Relaxed structures: PbSe

In PbSe, one Se atom in 16 was replaced by Cl, Sb or Bi. All runs used one cell of 32 atoms, in which the atoms and the lattice relaxed.

Cl substituting for Se in PbSe (Fm-3m), 1 in 16, relaxed in PBE (VASP):
{"group": "Im-3m", "cell": {"a": 12.45}, "sites": [["Cl", "2a", 0, 0, 0], ["Pb", "8c", 0.25, 0.25, 0.25], ["Pb", "12d", 0, 0.25, 0.5], ["Pb", "12e", 0, 0, 0.2576], ["Se", "6b", 0, 0, 0.5], ["Se", "24h", 0, 0.2496, 0.2496]]}

Sb substituting for Se in PbSe (Fm-3m), 1 in 16, relaxed in PBE (VASP):
{"group": "Im-3m", "cell": {"a": 12.457}, "sites": [["Pb", "8c", 0.25, 0.25, 0.25], ["Pb", "12d", 0, 0.25, 0.5], ["Pb", "12e", 0, 0, 0.2532], ["Sb", "2a", 0, 0, 0], ["Se", "6b", 0, 0, 0.5], ["Se", "24h", 0, 0.2506, 0.2506]]}

Bi substituting for Se in PbSe (Fm-3m), 1 in 16, relaxed in PBE (VASP):
{"group": "Im-3m", "cell": {"a": 12.478}, "sites": [["Bi", "2a", 0, 0, 0], ["Pb", "8c", 0.25, 0.25, 0.25], ["Pb", "12d", 0, 0.25, 0.5], ["Pb", "12e", 0, 0, 0.2562], ["Se", "6b", 0, 0, 0.5], ["Se", "24h", 0, 0.2509, 0.2509]]}
